Relaxed structures: Zr5CoSb3

In Zr5CoSb3, one Zr atom in 20 (17-fold site) was replaced by Ti or Ta. All runs used one cell of 36 atoms, in which the atoms and the lattice relaxed.

Zr5CoSb3 (P63/mcm), relaxed in r2SCAN+rVV10:
{"group": "P6_3/mcm", "cell": {"a": 8.597, "c": 5.755}, "sites": [["Co", "2b", 0, 0, 0], ["Sb", "6g", 0, 0.3916, 0.75], ["Zr", "4d", "1/3", "2/3", 0], ["Zr", "6g", 0, 0.249, 0.25]]}

Zr5CoSb3 (P63/mcm), relaxed in HSE12s:
{"group": "P6_3/mcm", "cell": {"a": 8.565, "c": 5.771}, "sites": [["Co", "2b", 0, 0, 0], ["Sb", "6g", 0, 0.3918, 0.75], ["Zr", "4d", "1/3", "2/3", 0], ["Zr", "6g", 0, 0.2477, 0.25]]}

Ti substituting for Zr (17-fold site) in Zr5CoSb3 (P63/mcm), 1 in 20, relaxed in r2SCAN:
{"group": "Amm2", "cell": {"a": 11.525, "b": 14.917, "c": 8.595}, "sites": [["Co", "4c", 0.1256, 0, 0.0028], ["Co", "4c", 0.381, 0, 0.013], ["Sb", "2a", 0, 0, 0.6076], ["Sb", "2b", 0.5, 0, 0.6015], ["Sb", "4c", 0.2522, 0, 0.3905], ["Sb", "4d", 0, 0.1959, 0.1949], ["Sb", "4e", 0.5, 0.192, 0.1946], ["Sb", "8f", 0.2498, 0.1957, 0.8033], ["Ti", "2b", 0.5, 0, 0.247], ["Zr", "2a", 0, 0, 0.25], ["Zr", "4c", 0.2515, 0, 0.7547], ["Zr", "4d", 0, 0.1236, 0.8749], ["Zr", "4e", 0.5, 0.1225, 0.8713], ["Zr", "8f", 0.1253, 0.1663, 0.4989], ["Zr", "8f", 0.25, 0.1254, 0.1233], ["Zr", "8f", 0.3754, 0.1674, 0.4996]]}

Ti substituting for Zr (17-fold site) in Zr5CoSb3 (P63/mcm), 1 in 20, relaxed in PBEsol:
{"group": "Amm2", "cell": {"a": 11.41, "b": 14.761, "c": 8.508}, "sites": [["Co", "4c", 0.1261, 0, 0.0023], ["Co", "4c", 0.3814, 0, 0.0139], ["Sb", "2a", 0, 0, 0.6078], ["Sb", "2b", 0.5, 0, 0.6018], ["Sb", "4c", 0.2523, 0, 0.3904], ["Sb", "4d", 0, 0.1959, 0.1948], ["Sb", "4e", 0.5, 0.1917, 0.1942], ["Sb", "8f", 0.2498, 0.1956, 0.8033], ["Ti", "2b", 0.5, 0, 0.2515], ["Zr", "2a", 0, 0, 0.2516], ["Zr", "4c", 0.2516, 0, 0.7525], ["Zr", "4d", 0, 0.1247, 0.8741], ["Zr", "4e", 0.5, 0.1236, 0.8697], ["Zr", "8f", 0.1254, 0.1663, 0.4988], ["Zr", "8f", 0.2497, 0.1264, 0.1244], ["Zr", "8f", 0.3754, 0.1675, 0.4993]]}

Ti substituting for Zr (17-fold site) in Zr5CoSb3 (P63/mcm), 1 in 20, relaxed in r2SCAN+rVV10:
{"group": "Amm2", "cell": {"a": 11.49, "b": 14.867, "c": 8.567}, "sites": [["Co", "4c", 0.1258, 0, 0.0027], ["Co", "4c", 0.381, 0, 0.0133], ["Sb", "2a", 0, 0, 0.6076], ["Sb", "2b", 0.5, 0, 0.6014], ["Sb", "4c", 0.2523, 0, 0.3905], ["Sb", "4d", 0, 0.1959, 0.1949], ["Sb", "4e", 0.5, 0.1919, 0.1945], ["Sb", "8f", 0.2498, 0.1957, 0.8033], ["Ti", "2b", 0.5, 0, 0.2482], ["Zr", "2a", 0, 0, 0.2504], ["Zr", "4c", 0.2516, 0, 0.754], ["Zr", "4d", 0, 0.1239, 0.8747], ["Zr", "4e", 0.5, 0.1227, 0.8709], ["Zr", "8f", 0.1253, 0.1663, 0.4989], ["Zr", "8f", 0.25, 0.1257, 0.1236], ["Zr", "8f", 0.3754, 0.1675, 0.4995]]}

Ti substituting for Zr (17-fold site) in Zr5CoSb3 (P63/mcm), 1 in 20, relaxed in HSE06:
{"group": "Amm2", "cell": {"a": 11.487, "b": 14.841, "c": 8.549}, "sites": [["Co", "4c", 0.1261, 0, 0.0043], ["Co", "4c", 0.38, 0, 0.0143], ["Sb", "2a", 0, 0, 0.6066], ["Sb", "2b", 0.5, 0, 0.6005], ["Sb", "4c", 0.2521, 0, 0.39], ["Sb", "4d", 0, 0.1961, 0.1948], ["Sb", "4e", 0.5, 0.1928, 0.1948], ["Sb", "8f", 0.2496, 0.1958, 0.803], ["Ti", "2b", 0.5, 0, 0.2459], ["Zr", "2a", 0, 0, 0.2494], ["Zr", "4c", 0.2519, 0, 0.7559], ["Zr", "4d", 0, 0.1224, 0.8752], ["Zr", "4e", 0.5, 0.121, 0.8723], ["Zr", "8f", 0.1253, 0.1663, 0.4986], ["Zr", "8f", 0.2501, 0.1257, 0.1226], ["Zr", "8f", 0.3753, 0.1674, 0.4994]]}

Ti substituting for Zr (17-fold site) in Zr5CoSb3 (P63/mcm), 1 in 20, relaxed in HSE12s:
{"group": "Amm2", "cell": {"a": 11.521, "b": 14.824, "c": 8.537}, "sites": [["Co", "4c", 0.1262, 0, 0.0038], ["Co", "4c", 0.3793, 0, 0.0132], ["Sb", "2a", 0, 0, 0.6069], ["Sb", "2b", 0.5, 0, 0.6002], ["Sb", "4c", 0.2522, 0, 0.3898], ["Sb", "4d", 0, 0.1959, 0.1949], ["Sb", "4e", 0.5, 0.1927, 0.195], ["Sb", "8f", 0.2495, 0.1957, 0.8033], ["Ti", "2b", 0.5, 0, 0.2455], ["Zr", "2a", 0, 0, 0.2492], ["Zr", "4c", 0.2525, 0, 0.7548], ["Zr", "4d", 0, 0.1228, 0.8751], ["Zr", "4e", 0.5, 0.1211, 0.8726], ["Zr", "8f", 0.1253, 0.1663, 0.4988], ["Zr", "8f", 0.2501, 0.1257, 0.1232], ["Zr", "8f", 0.3753, 0.1674, 0.4996]]}

Ta substituting for Zr (17-fold site) in Zr5CoSb3 (P63/mcm), 1 in 20, relaxed in r2SCAN:
{"group": "Amm2", "cell": {"a": 11.516, "b": 14.911, "c": 8.601}, "sites": [["Co", "4c", 0.1264, 0, 0.0023], ["Co", "4c", 0.3807, 0, 0.0137], ["Sb", "2a", 0, 0, 0.6069], ["Sb", "2b", 0.5, 0, 0.6045], ["Sb", "4c", 0.2517, 0, 0.3909], ["Sb", "4d", 0, 0.1958, 0.1946], ["Sb", "4e", 0.5, 0.1935, 0.1947], ["Sb", "8f", 0.2497, 0.1954, 0.8033], ["Ta", "2b", 0.5, 0, 0.2518], ["Zr", "2a", 0, 0, 0.2492], ["Zr", "4c", 0.2508, 0, 0.753], ["Zr", "4d", 0, 0.1236, 0.8745], ["Zr", "4e", 0.5, 0.1225, 0.8721], ["Zr", "8f", 0.1254, 0.1665, 0.4987], ["Zr", "8f", 0.2507, 0.1254, 0.1235], ["Zr", "8f", 0.3755, 0.1666, 0.4984]]}

Ta substituting for Zr (17-fold site) in Zr5CoSb3 (P63/mcm), 1 in 20, relaxed in PBEsol:
{"group": "Amm2", "cell": {"a": 11.402, "b": 14.757, "c": 8.517}, "sites": [["Co", "4c", 0.126, 0, 0.0015], ["Co", "4c", 0.3807, 0, 0.0131], ["Sb", "2a", 0, 0, 0.6075], ["Sb", "2b", 0.5, 0, 0.6053], ["Sb", "4c", 0.2518, 0, 0.391], ["Sb", "4d", 0, 0.1957, 0.1945], ["Sb", "4e", 0.5, 0.1934, 0.1946], ["Sb", "8f", 0.2498, 0.1954, 0.8034], ["Ta", "2b", 0.5, 0, 0.2551], ["Zr", "2a", 0, 0, 0.251], ["Zr", "4c", 0.2508, 0, 0.7509], ["Zr", "4d", 0, 0.125, 0.8736], ["Zr", "4e", 0.5, 0.1239, 0.8709], ["Zr", "8f", 0.1254, 0.1666, 0.4988], ["Zr", "8f", 0.2505, 0.1261, 0.1245], ["Zr", "8f", 0.3755, 0.1667, 0.4986]]}

Ta substituting for Zr (17-fold site) in Zr5CoSb3 (P63/mcm), 1 in 20, relaxed in r2SCAN+rVV10:
{"group": "Amm2", "cell": {"a": 11.48, "b": 14.86, "c": 8.573}, "sites": [["Co", "4c", 0.1258, 0, 0.0022], ["Co", "4c", 0.3807, 0, 0.0136], ["Sb", "2a", 0, 0, 0.6072], ["Sb", "2b", 0.5, 0, 0.6046], ["Sb", "4c", 0.2517, 0, 0.391], ["Sb", "4d", 0, 0.1957, 0.1945], ["Sb", "4e", 0.5, 0.1935, 0.1947], ["Sb", "8f", 0.2497, 0.1955, 0.8033], ["Ta", "2b", 0.5, 0, 0.2527], ["Zr", "2a", 0, 0, 0.25], ["Zr", "4c", 0.2509, 0, 0.7527], ["Zr", "4d", 0, 0.1241, 0.8741], ["Zr", "4e", 0.5, 0.1229, 0.8718], ["Zr", "8f", 0.1254, 0.1665, 0.4987], ["Zr", "8f", 0.2507, 0.1255, 0.1236], ["Zr", "8f", 0.3755, 0.1666, 0.4985]]}

Ta substituting for Zr (17-fold site) in Zr5CoSb3 (P63/mcm), 1 in 20, relaxed in HSE06:
{"group": "Amm2", "cell": {"a": 11.479, "b": 14.827, "c": 8.559}, "sites": [["Co", "4c", 0.1266, 0, 0.0035], ["Co", "4c", 0.38, 0, 0.0134], ["Sb", "2a", 0, 0, 0.6066], ["Sb", "2b", 0.5, 0, 0.604], ["Sb", "4c", 0.2515, 0, 0.3908], ["Sb", "4d", 0, 0.1958, 0.1946], ["Sb", "4e", 0.5, 0.194, 0.195], ["Sb", "8f", 0.2494, 0.1956, 0.8031], ["Ta", "2b", 0.5, 0, 0.2506], ["Zr", "2a", 0, 0, 0.249], ["Zr", "4c", 0.251, 0, 0.754], ["Zr", "4d", 0, 0.1227, 0.8749], ["Zr", "4e", 0.5, 0.1216, 0.8728], ["Zr", "8f", 0.1254, 0.1666, 0.4987], ["Zr", "8f", 0.2507, 0.1253, 0.1227], ["Zr", "8f", 0.3755, 0.1667, 0.4985]]}

Ta substituting for Zr (17-fold site) in Zr5CoSb3 (P63/mcm), 1 in 20, relaxed in HSE12s:
{"group": "Amm2", "cell": {"a": 11.51, "b": 14.804, "c": 8.544}, "sites": [["Co", "4c", 0.1264, 0, 0.0033], ["Co", "4c", 0.3792, 0, 0.0121], ["Sb", "2a", 0, 0, 0.6069], ["Sb", "2b", 0.5, 0, 0.6038], ["Sb", "4c", 0.2517, 0, 0.3908], ["Sb", "4d", 0, 0.1957, 0.1947], ["Sb", "4e", 0.5, 0.1938, 0.195], ["Sb", "8f", 0.2496, 0.1955, 0.8034], ["Ta", "2b", 0.5, 0, 0.2494], ["Zr", "2a", 0, 0, 0.2491], ["Zr", "4c", 0.2517, 0, 0.7533], ["Zr", "4d", 0, 0.1229, 0.875], ["Zr", "4e", 0.5, 0.1219, 0.8728], ["Zr", "8f", 0.1254, 0.1666, 0.4988], ["Zr", "8f", 0.2509, 0.1252, 0.1233], ["Zr", "8f", 0.3755, 0.1667, 0.4987]]}
